Relaxed structures: NiAgCu2

Biaxial strain was applied to NiAgCu2 in the (100) plane. Positive strain is tensile. Indices refer to the conventional cell of the ordered crystal (P2/m). On the hexagonal axes of the simpler crystal in which Ni and Ag aren't told apart, (100) is of the type {0001}. The atoms and the rest of the lattice relaxed, so that the only stress is the imposed one.

NiAgCu2 (P2/m), relaxed in r2SCAN (VASP):
{"group": "P2/m", "cell": {"a": 4.471, "b": 2.667, "c": 4.494, "beta": 108.59}, "sites": [["Ag", "1e", 0.5, 0.5, 0], ["Cu", "1a", 0, 0, 0], ["Cu", "1f", 0, 0.5, 0.5], ["Ni", "1g", 0.5, 0, 0.5]]}

NiAgCu2 (P2/m), relaxed in SOGGA (VASP):
{"group": "P2/m", "cell": {"a": 4.436, "b": 2.634, "c": 4.454, "beta": 108.73}, "sites": [["Ag", "1e", 0.5, 0.5, 0], ["Cu", "1a", 0, 0, 0], ["Cu", "1f", 0, 0.5, 0.5], ["Ni", "1g", 0.5, 0, 0.5]]}

NiAgCu2 (P2/m), relaxed in SCAN (VASP):
{"group": "P2/m", "cell": {"a": 4.454, "b": 2.652, "c": 4.468, "beta": 108.85}, "sites": [["Ag", "1e", 0.5, 0.5, 0], ["Cu", "1a", 0, 0, 0], ["Cu", "1f", 0, 0.5, 0.5], ["Ni", "1g", 0.5, 0, 0.5]]}

NiAgCu2 (P2/m), relaxed in LDA (SIESTA):
{"group": "P2/m", "cell": {"a": 4.384, "b": 2.622, "c": 4.398, "beta": 108.26}, "sites": [["Ag", "1e", 0.5, 0.5, 0], ["Cu", "1a", 0, 0, 0], ["Cu", "1f", 0, 0.5, 0.5], ["Ni", "1g", 0.5, 0, 0.5]]}

NiAgCu2 (P2/m), -1% biaxial strain in the (100) plane, relaxed in r2SCAN (VASP):
{"group": "P2/m", "cell": {"a": 4.449, "b": 2.641, "c": 4.496, "beta": 108.19}, "sites": [["Ag", "1f", 0, 0.5, 0.5], ["Cu", "1a", 0, 0, 0], ["Cu", "1e", 0.5, 0.5, 0], ["Ni", "1g", 0.5, 0, 0.5]]}

NiAgCu2 (P2/m), -1% biaxial strain in the (100) plane, relaxed in PBEsol (VASP):
{"group": "P2/m", "cell": {"a": 4.425, "b": 2.621, "c": 4.475, "beta": 108.34}, "sites": [["Ag", "1f", 0, 0.5, 0.5], ["Cu", "1a", 0, 0, 0], ["Cu", "1e", 0.5, 0.5, 0], ["Ni", "1g", 0.5, 0, 0.5]]}

NiAgCu2 (P2/m), -1% biaxial strain in the (100) plane, relaxed in SOGGA (VASP):
{"group": "P2/m", "cell": {"a": 4.41, "b": 2.608, "c": 4.46, "beta": 108.37}, "sites": [["Ag", "1f", 0, 0.5, 0.5], ["Cu", "1a", 0, 0, 0], ["Cu", "1e", 0.5, 0.5, 0], ["Ni", "1g", 0.5, 0, 0.5]]}

NiAgCu2 (P2/m), -1% biaxial strain in the (100) plane, relaxed in SCAN (VASP):
{"group": "P2/m", "cell": {"a": 4.422, "b": 2.625, "c": 4.466, "beta": 108.09}, "sites": [["Ag", "1f", 0, 0.5, 0.5], ["Cu", "1a", 0, 0, 0], ["Cu", "1e", 0.5, 0.5, 0], ["Ni", "1g", 0.5, 0, 0.5]]}

NiAgCu2 (P2/m), -1% biaxial strain in the (100) plane, relaxed in LDA (SIESTA):
{"group": "P2/m", "cell": {"a": 4.354, "b": 2.595, "c": 4.409, "beta": 107.9}, "sites": [["Ag", "1f", 0, 0.5, 0.5], ["Cu", "1a", 0, 0, 0], ["Cu", "1e", 0.5, 0.5, 0], ["Ni", "1g", 0.5, 0, 0.5]]}

NiAgCu2 (P2/m), +1% biaxial strain in the (100) plane, relaxed in r2SCAN (VASP):
{"group": "P2/m", "cell": {"a": 4.445, "b": 2.694, "c": 4.538, "beta": 108.94}, "sites": [["Ag", "1e", 0.5, 0.5, 0], ["Cu", "1a", 0, 0, 0], ["Cu", "1f", 0, 0.5, 0.5], ["Ni", "1g", 0.5, 0, 0.5]]}

NiAgCu2 (P2/m), +1% biaxial strain in the (100) plane, relaxed in PBEsol (VASP):
{"group": "P2/m", "cell": {"a": 4.424, "b": 2.674, "c": 4.514, "beta": 109.06}, "sites": [["Ag", "1e", 0.5, 0.5, 0], ["Cu", "1a", 0, 0, 0], ["Cu", "1f", 0, 0.5, 0.5], ["Ni", "1g", 0.5, 0, 0.5]]}

NiAgCu2 (P2/m), +1% biaxial strain in the (100) plane, relaxed in SOGGA (VASP):
{"group": "P2/m", "cell": {"a": 4.412, "b": 2.661, "c": 4.499, "beta": 109.06}, "sites": [["Ag", "1e", 0.5, 0.5, 0], ["Cu", "1a", 0, 0, 0], ["Cu", "1f", 0, 0.5, 0.5], ["Ni", "1g", 0.5, 0, 0.5]]}

NiAgCu2 (P2/m), +1% biaxial strain in the (100) plane, relaxed in SCAN (VASP):
{"group": "P2/m", "cell": {"a": 4.432, "b": 2.678, "c": 4.512, "beta": 109.12}, "sites": [["Ag", "1e", 0.5, 0.5, 0], ["Cu", "1a", 0, 0, 0], ["Cu", "1f", 0, 0.5, 0.5], ["Ni", "1g", 0.5, 0, 0.5]]}

NiAgCu2 (P2/m), +1% biaxial strain in the (100) plane, relaxed in LDA (SIESTA):
{"group": "P2/m", "cell": {"a": 4.358, "b": 2.648, "c": 4.442, "beta": 108.61}, "sites": [["Ag", "1e", 0.5, 0.5, 0], ["Cu", "1a", 0, 0, 0], ["Cu", "1f", 0, 0.5, 0.5], ["Ni", "1g", 0.5, 0, 0.5]]}

NiAgCu2 (P2/m), +2% biaxial strain in the (100) plane, relaxed in r2SCAN (VASP):
{"group": "P2/m", "cell": {"a": 4.419, "b": 2.721, "c": 4.583, "beta": 109.28}, "sites": [["Ag", "1e", 0.5, 0.5, 0], ["Cu", "1a", 0, 0, 0], ["Cu", "1f", 0, 0.5, 0.5], ["Ni", "1g", 0.5, 0, 0.5]]}

NiAgCu2 (P2/m), +2% biaxial strain in the (100) plane, relaxed in PBEsol (VASP):
{"group": "P2/m", "cell": {"a": 4.399, "b": 2.7, "c": 4.559, "beta": 109.38}, "sites": [["Ag", "1e", 0.5, 0.5, 0], ["Cu", "1a", 0, 0, 0], ["Cu", "1f", 0, 0.5, 0.5], ["Ni", "1g", 0.5, 0, 0.5]]}

NiAgCu2 (P2/m), +2% biaxial strain in the (100) plane, relaxed in SOGGA (VASP):
{"group": "P2/m", "cell": {"a": 4.387, "b": 2.687, "c": 4.543, "beta": 109.38}, "sites": [["Ag", "1e", 0.5, 0.5, 0], ["Cu", "1a", 0, 0, 0], ["Cu", "1f", 0, 0.5, 0.5], ["Ni", "1g", 0.5, 0, 0.5]]}

NiAgCu2 (P2/m), +2% biaxial strain in the (100) plane, relaxed in SCAN (VASP):
{"group": "P2/m", "cell": {"a": 4.41, "b": 2.705, "c": 4.556, "beta": 109.34}, "sites": [["Ag", "1e", 0.5, 0.5, 0], ["Cu", "1a", 0, 0, 0], ["Cu", "1f", 0, 0.5, 0.5], ["Ni", "1g", 0.5, 0, 0.5]]}

NiAgCu2 (P2/m), +2% biaxial strain in the (100) plane, relaxed in LDA (SIESTA):
{"group": "P2/m", "cell": {"a": 4.332, "b": 2.674, "c": 4.486, "beta": 108.96}, "sites": [["Ag", "1e", 0.5, 0.5, 0], ["Cu", "1a", 0, 0, 0], ["Cu", "1f", 0, 0.5, 0.5], ["Ni", "1g", 0.5, 0, 0.5]]}

NiAgCu2 (P2/m), +2% biaxial strain in the (100) plane, other dimensions held, relaxed in r2SCAN (VASP):
{"group": "P2/m", "cell": {"a": 4.48, "b": 2.721, "c": 4.583, "beta": 108.93}, "sites": [["Ag", "1e", 0.5, 0.5, 0], ["Cu", "1a", 0, 0, 0], ["Cu", "1f", 0, 0.5, 0.5], ["Ni", "1g", 0.5, 0, 0.5]]}

NiAgCu2 (P2/m), +2% biaxial strain in the (100) plane, other dimensions held, relaxed in PBEsol (VASP):
{"group": "P2/m", "cell": {"a": 4.459, "b": 2.7, "c": 4.559, "beta": 109.07}, "sites": [["Ag", "1e", 0.5, 0.5, 0], ["Cu", "1a", 0, 0, 0], ["Cu", "1f", 0, 0.5, 0.5], ["Ni", "1g", 0.5, 0, 0.5]]}

NiAgCu2 (P2/m), +2% biaxial strain in the (100) plane, other dimensions held, relaxed in SOGGA (VASP):
{"group": "P2/m", "cell": {"a": 4.445, "b": 2.687, "c": 4.543, "beta": 109.07}, "sites": [["Ag", "1e", 0.5, 0.5, 0], ["Cu", "1a", 0, 0, 0], ["Cu", "1f", 0, 0.5, 0.5], ["Ni", "1g", 0.5, 0, 0.5]]}

NiAgCu2 (P2/m), +2% biaxial strain in the (100) plane, other dimensions held, relaxed in SCAN (VASP):
{"group": "P2/m", "cell": {"a": 4.462, "b": 2.705, "c": 4.556, "beta": 109.13}, "sites": [["Ag", "1e", 0.5, 0.5, 0], ["Cu", "1a", 0, 0, 0], ["Cu", "1f", 0, 0.5, 0.5], ["Ni", "1g", 0.5, 0, 0.5]]}

NiAgCu2 (P2/m), +2% biaxial strain in the (100) plane, other dimensions held, relaxed in LDA (SIESTA):
{"group": "P2/m", "cell": {"a": 4.393, "b": 2.674, "c": 4.486, "beta": 108.62}, "sites": [["Ag", "1e", 0.5, 0.5, 0], ["Cu", "1a", 0, 0, 0], ["Cu", "1f", 0, 0.5, 0.5], ["Ni", "1g", 0.5, 0, 0.5]]}
